Relaxed structures: Ti2Si3

In Ti2Si3, one Si atom in 18 (site 1 of 2) was replaced by As or Sb. All runs used one cell of 30 atoms, in which the atoms and the lattice relaxed.

Ti2Si3 (Fmmm), relaxed in BEEF-vdW (VASP):
{"group": "Fmmm", "cell": {"a": 6.889, "b": 7.081, "c": 12.045}, "sites": [["Si", "8i", 0, 0, 0.1874], ["Si", "16n", 0.1939, 0, 0.4034], ["Ti", "8f", 0.25, 0.25, 0.25], ["Ti", "8h", 0, 0.2202, 0]]}

Ti2Si3 (Fmmm), relaxed in HSE06 (our DFT code):
{"group": "Fmmm", "cell": {"a": 6.893, "b": 7.004, "c": 12.001}, "sites": [["Si", "8i", 0, 0, 0.1875], ["Si", "16n", 0.1956, 0, 0.4035], ["Ti", "8f", 0.25, 0.25, 0.25], ["Ti", "8h", 0, 0.2228, 0]]}

As substituting for Si (site 1 of 2) in Ti2Si3 (Fmmm), 1 in 18, relaxed in r2SCAN (our DFT code):
{"group": "Fmm2", "cell": {"a": 7.028, "b": 20.829, "c": 12.088}, "sites": [["As", "4a", 0, 0, 0.8402], ["Si", "4a", 0, 0, 0.4798], ["Si", "8c", 0, 0.0647, 0.264], ["Si", "8c", 0, 0.0671, 0.0723], ["Si", "8c", 0, 0.0995, 0.5757], ["Si", "8c", 0, 0.114, 0.77], ["Si", "8c", 0, 0.166, 0.3555], ["Si", "8c", 0, 0.1673, 0.9814], ["Si", "8c", 0, 0.2294, 0.5666], ["Si", "8c", 0, 0.2362, 0.7583], ["Ti", "8b", 0.25, 0.25, 0.4155], ["Ti", "8d", 0.2255, 0, 0.6625], ["Ti", "16e", 0.22, 0.1675, 0.1664], ["Ti", "16e", 0.2495, 0.0836, 0.9177]]}

As substituting for Si (site 1 of 2) in Ti2Si3 (Fmmm), 1 in 18, relaxed in PBEsol (our DFT code):
{"group": "Fmm2", "cell": {"a": 6.99, "b": 20.706, "c": 12.015}, "sites": [["As", "4a", 0, 0, 0.842], ["Si", "4a", 0, 0, 0.4782], ["Si", "8c", 0, 0.0642, 0.2645], ["Si", "8c", 0, 0.0663, 0.0717], ["Si", "8c", 0, 0.0996, 0.5751], ["Si", "8c", 0, 0.1138, 0.7704], ["Si", "8c", 0, 0.1659, 0.3566], ["Si", "8c", 0, 0.1674, 0.9809], ["Si", "8c", 0, 0.2286, 0.5657], ["Si", "8c", 0, 0.2361, 0.7584], ["Ti", "8b", 0.25, 0.25, 0.4152], ["Ti", "8d", 0.2235, 0, 0.663], ["Ti", "16e", 0.2191, 0.1673, 0.1664], ["Ti", "16e", 0.2493, 0.0834, 0.9177]]}

As substituting for Si (site 1 of 2) in Ti2Si3 (Fmmm), 1 in 18, relaxed in BEEF-vdW (VASP):
{"group": "Fmm2", "cell": {"a": 7.056, "b": 20.841, "c": 12.088}, "sites": [["As", "4a", 0, 0, 0.841], ["Si", "4a", 0, 0, 0.4788], ["Si", "8c", 0, 0.0643, 0.2642], ["Si", "8c", 0, 0.0667, 0.0719], ["Si", "8c", 0, 0.0994, 0.5761], ["Si", "8c", 0, 0.1149, 0.771], ["Si", "8c", 0, 0.1659, 0.3559], ["Si", "8c", 0, 0.1675, 0.9816], ["Si", "8c", 0, 0.2284, 0.5656], ["Si", "8c", 0, 0.2364, 0.7577], ["Ti", "8b", 0.25, 0.25, 0.4151], ["Ti", "8d", 0.2246, 0, 0.6625], ["Ti", "16e", 0.2194, 0.1674, 0.1663], ["Ti", "16e", 0.2497, 0.0838, 0.9179]]}

As substituting for Si (site 1 of 2) in Ti2Si3 (Fmmm), 1 in 18, relaxed in r2SCAN+SOC (our DFT code):
{"group": "Fmm2", "cell": {"a": 7.029, "b": 20.833, "c": 12.083}, "sites": [["As", "4a", 0, 0, 0.8403], ["Si", "4a", 0, 0, 0.4795], ["Si", "8c", 0, 0.0648, 0.264], ["Si", "8c", 0, 0.0672, 0.0723], ["Si", "8c", 0, 0.0994, 0.5756], ["Si", "8c", 0, 0.1139, 0.77], ["Si", "8c", 0, 0.166, 0.3556], ["Si", "8c", 0, 0.1673, 0.9813], ["Si", "8c", 0, 0.2295, 0.5666], ["Si", "8c", 0, 0.2362, 0.7584], ["Ti", "8b", 0.25, 0.25, 0.4156], ["Ti", "8d", 0.2259, 0, 0.6625], ["Ti", "16e", 0.2204, 0.1674, 0.1664], ["Ti", "16e", 0.2495, 0.0836, 0.9177]]}

As substituting for Si (site 1 of 2) in Ti2Si3 (Fmmm), 1 in 18, relaxed in HSE06 (our DFT code):
{"group": "Fmm2", "cell": {"a": 6.969, "b": 20.852, "c": 12.047}, "sites": [["As", "4a", 0, 0, 0.841], ["Si", "4a", 0, 0, 0.4791], ["Si", "8c", 0, 0.0648, 0.264], ["Si", "8c", 0, 0.067, 0.0717], ["Si", "8c", 0, 0.099, 0.5752], ["Si", "8c", 0, 0.1134, 0.7703], ["Si", "8c", 0, 0.166, 0.3557], ["Si", "8c", 0, 0.1673, 0.9817], ["Si", "8c", 0, 0.2294, 0.5663], ["Si", "8c", 0, 0.2364, 0.7587], ["Ti", "8b", 0.25, 0.25, 0.4156], ["Ti", "8d", 0.227, 0, 0.6628], ["Ti", "16e", 0.2228, 0.1673, 0.1664], ["Ti", "16e", 0.2495, 0.0836, 0.9176]]}

Sb substituting for Si (site 1 of 2) in Ti2Si3 (Fmmm), 1 in 18, relaxed in r2SCAN (our DFT code):
{"group": "Fmm2", "cell": {"a": 7.052, "b": 20.975, "c": 12.118}, "sites": [["Sb", "4a", 0, 0, 0.839], ["Si", "4a", 0, 0, 0.4737], ["Si", "8c", 0, 0.0634, 0.2683], ["Si", "8c", 0, 0.0724, 0.0706], ["Si", "8c", 0, 0.0848, 0.6075], ["Si", "8c", 0, 0.1511, 0.8186], ["Si", "8c", 0, 0.1679, 0.3337], ["Si", "8c", 0, 0.1817, 0.0095], ["Si", "8c", 0, 0.1876, 0.5227], ["Si", "8c", 0, 0.2463, 0.7111], ["Ti", "8b", 0.25, 0.25, 0.4015], ["Ti", "8d", 0.2465, 0, 0.6586], ["Ti", "16e", 0.237, 0.1624, 0.1693], ["Ti", "16e", 0.2393, 0.0911, 0.4266]]}

Sb substituting for Si (site 1 of 2) in Ti2Si3 (Fmmm), 1 in 18, relaxed in PBEsol (our DFT code):
{"group": "Fmm2", "cell": {"a": 7.006, "b": 20.873, "c": 12.053}, "sites": [["Sb", "4a", 0, 0, 0.8396], ["Si", "4a", 0, 0, 0.473], ["Si", "8c", 0, 0.063, 0.2687], ["Si", "8c", 0, 0.0716, 0.0699], ["Si", "8c", 0, 0.0847, 0.6088], ["Si", "8c", 0, 0.1497, 0.8176], ["Si", "8c", 0, 0.1678, 0.3336], ["Si", "8c", 0, 0.1819, 0.0093], ["Si", "8c", 0, 0.1879, 0.523], ["Si", "8c", 0, 0.2461, 0.7109], ["Ti", "8b", 0.25, 0.25, 0.4009], ["Ti", "8d", 0.2462, 0, 0.659], ["Ti", "16e", 0.2361, 0.1622, 0.1691], ["Ti", "16e", 0.2388, 0.0909, 0.4268]]}

Sb substituting for Si (site 1 of 2) in Ti2Si3 (Fmmm), 1 in 18, relaxed in BEEF-vdW (VASP):
{"group": "Fmm2", "cell": {"a": 7.082, "b": 20.987, "c": 12.12}, "sites": [["Sb", "4a", 0, 0, 0.8393], ["Si", "4a", 0, 0, 0.4729], ["Si", "8c", 0, 0.0632, 0.2684], ["Si", "8c", 0, 0.072, 0.07], ["Si", "8c", 0, 0.0847, 0.6082], ["Si", "8c", 0, 0.1502, 0.8181], ["Si", "8c", 0, 0.168, 0.3337], ["Si", "8c", 0, 0.182, 0.0094], ["Si", "8c", 0, 0.1878, 0.5231], ["Si", "8c", 0, 0.2461, 0.7112], ["Ti", "8b", 0.25, 0.25, 0.4017], ["Ti", "8d", 0.2467, 0, 0.6585], ["Ti", "16e", 0.2365, 0.1624, 0.1691], ["Ti", "16e", 0.2386, 0.0911, 0.4267]]}

Sb substituting for Si (site 1 of 2) in Ti2Si3 (Fmmm), 1 in 18, relaxed in r2SCAN+SOC (our DFT code):
{"group": "Fmm2", "cell": {"a": 7.051, "b": 20.977, "c": 12.116}, "sites": [["Sb", "4a", 0, 0, 0.8392], ["Si", "4a", 0, 0, 0.4736], ["Si", "8c", 0, 0.0634, 0.2684], ["Si", "8c", 0, 0.0724, 0.0707], ["Si", "8c", 0, 0.0849, 0.6074], ["Si", "8c", 0, 0.1511, 0.8185], ["Si", "8c", 0, 0.1679, 0.3337], ["Si", "8c", 0, 0.1817, 0.0094], ["Si", "8c", 0, 0.1877, 0.5227], ["Si", "8c", 0, 0.2464, 0.7111], ["Ti", "8b", 0.25, 0.25, 0.4016], ["Ti", "8d", 0.2464, 0, 0.6587], ["Ti", "16e", 0.237, 0.1625, 0.1692], ["Ti", "16e", 0.2394, 0.0911, 0.4265]]}

Sb substituting for Si (site 1 of 2) in Ti2Si3 (Fmmm), 1 in 18, relaxed in HSE06 (our DFT code):
{"group": "Fmm2", "cell": {"a": 7.01, "b": 20.922, "c": 12.082}, "sites": [["Sb", "4a", 0, 0, 0.8381], ["Si", "4a", 0, 0, 0.4732], ["Si", "8c", 0, 0.0634, 0.268], ["Si", "8c", 0, 0.0716, 0.0695], ["Si", "8c", 0, 0.0848, 0.6079], ["Si", "8c", 0, 0.1499, 0.8178], ["Si", "8c", 0, 0.1678, 0.3342], ["Si", "8c", 0, 0.1812, 0.0093], ["Si", "8c", 0, 0.1878, 0.5231], ["Si", "8c", 0, 0.2464, 0.7125], ["Ti", "8b", 0.25, 0.25, 0.4032], ["Ti", "8d", 0.2466, 0, 0.6589], ["Ti", "16e", 0.2375, 0.1628, 0.1692], ["Ti", "16e", 0.2397, 0.0905, 0.4257]]}
